RbNi2As2 (I4/mmm)

This crystal was built from EuFe2As2 (I4/mmm) by replacing Fe by Ni, then replacing Eu by Rb.

The geometry is from PBE (VASP, 520 eV cutoff) under symmetry constraints. Values from the machine-learned potential SevenNet-0 and SCAN (VASP) follow a separate relaxation.

Computing times, on virtual CPUs of a shared server
Method | k-points | One run
PBE (VASP) | 9×9×9 | 80 s on 1 CPU
SCAN (VASP) | 9×9×9 | 78 s on 8 CPUs
SevenNet-0 | n/a | under 1 s on 1 CPU
One run is the wall time to compute the 5-atom cell from scratch, at fixed geometry with those k-points, plus any analysis of its bands, orbitals and charges, which differs between methods.

The cell's proportions changed by 32% as it relaxed. A machine-learned potential finds that this structure, once disturbed, distorts and gains at least 23 meV per atom. The density of states is a broadened average over interpolated bands, and can be 20% or more from the value at the Fermi level itself. The properties listed below are for a state with no moment on Ni.

The crystal is tetragonal (I4/mmm). Its primitive cell in POSCAR format:
RbNi2As2
1.0
0 -4.0835 0
-4.0835 0 0
2.0418 2.0418 -6.6519
Ni As Rb
2 2 1
Direct
0.25 0.75 0.5
0.75 0.25 0.5
0.3357 0.3357 0.6714
0.6643 0.6643 0.3286
0 0 0

Property | PBE | SevenNet-0 | SCAN
Formation energy (eV/atom) | −0.379 | −0.413 | n/a
Volume per atom (Å³) | 22.18 | 20.86 | 21.17
Bulk modulus (GPa) | n/a | 44 | n/a
Density of states at E_F (states/eV per atom) | 0.57 | n/a | 0.49
Highest phonon at Γ (cm⁻¹) | 251 | 250 | n/a

It has no band gap in PBE, and the states at the Fermi level are mainly Ni d and As p.

At 0 K, PBE finds no imaginary vibration at the zone centre.